Relaxed structures: Rb4Au7Sn2

In Rb4Au7Sn2, one Rb atom in 8 (17-fold site) was replaced by K, Cs or Ba. All runs used one cell of 26 atoms, in which the atoms and the lattice relaxed.

Rb4Au7Sn2 (R-3m), relaxed in PBE (VASP):
{"group": "R-3m", "cell": {"a": 6.956, "c": 29.549}, "sites": [["Au", "3a", 0, 0, 0], ["Au", "18h", 0.0638, 0.5319, 0.7441], ["Rb", "6c", 0, 0, 0.1878], ["Rb", "6c", 0, 0, 0.3165], ["Sn", "6c", 0, 0, 0.4497]]}

K substituting for Rb (17-fold site) in Rb4Au7Sn2 (R-3m), 1 in 8, relaxed in PBE (VASP):
26
Lattice="-3.4723 6.0143 0 3.4723 6.0143 0 0 -4.0095 -19.6961" pbc="T T T"
Rb 0 4.01 -19.194
Au 0 -2.386 -17.406
Au -2.066 1.193 -17.406
Au 2.066 1.193 -17.406
Sn 0 0 -16.247
Rb 0 4.01 -15.381
Rb 0 8.019 -14.138
Sn 0 0 -13.274
Au 0 2.383 -12.112
Au -1.409 4.823 -12.112
Au 1.409 4.823 -12.112
Rb 0 8.019 -10.332
Au 0 4.01 -9.84
K 0 0 -9.424
Au -1.408 3.197 -7.567
Au 1.408 3.197 -7.567
Au 0 5.635 -7.567
Sn 0 8.019 -6.406
Rb 0 0 -5.59
Rb 0 4.01 -4.309
Sn 0 8.019 -3.442
Au -2.067 6.825 -2.289
Au 2.067 6.825 -2.289
Au 0 10.406 -2.289
Rb 0 4.01 -0.5
Au 0 0 0.001

Cs substituting for Rb (17-fold site) in Rb4Au7Sn2 (R-3m), 1 in 8, relaxed in PBE (VASP):
26
Lattice="-3.4862 6.0383 0 3.4862 6.0383 0 0 -4.0255 -19.7015" pbc="T T T"
Rb 0 4.026 -19.21
Au 0 -2.401 -17.411
Au -2.079 1.2 -17.411
Au 2.079 1.2 -17.411
Sn 0 0 -16.278
Rb 0 4.026 -15.418
Rb 0 8.051 -14.161
Sn 0 0 -13.308
Au 0 2.404 -12.169
Au -1.404 4.836 -12.169
Au 1.404 4.836 -12.169
Rb 0 8.051 -10.357
Au 0 4.026 -9.858
Cs 0 0 -9.305
Au -1.405 3.215 -7.546
Au 1.405 3.215 -7.546
Au 0 5.648 -7.546
Sn 0 8.051 -6.413
Rb 0 0 -5.507
Rb 0 4.026 -4.287
Sn 0 8.051 -3.432
Au -2.078 6.851 -2.289
Au 2.078 6.851 -2.289
Au 0 10.45 -2.289
Rb 0 4.026 -0.49
Au 0 0 0

Ba substituting for Rb (17-fold site) in Rb4Au7Sn2 (R-3m), 1 in 8, relaxed in PBE (VASP):
26
Lattice="-3.4531 5.981 0 3.4531 5.981 0 0 -3.9873 -19.877" pbc="T T T"
Au 0 7.975 -19.863
Rb 0 3.987 -19.348
Au 0 -2.366 -17.575
Au -2.049 1.183 -17.575
Au 2.049 1.183 -17.575
Sn 0 0 -16.382
Rb 0 3.987 -15.506
Rb 0 7.975 -14.301
Sn 0 0 -13.417
Au 0 2.348 -12.17
Au -1.42 4.807 -12.17
Au 1.42 4.807 -12.17
Rb 0 7.975 -10.532
Au 0 3.987 -9.936
Ba 0 0 -9.534
Au -1.423 3.166 -7.706
Au 1.423 3.166 -7.706
Au 0 5.63 -7.706
Sn 0 7.975 -6.458
Rb 0 0 -5.498
Rb 0 3.987 -4.397
Sn 0 7.975 -3.476
Au -2.047 6.793 -2.272
Au 2.047 6.793 -2.272
Au 0 10.338 -2.272
Rb 0 3.987 -0.523
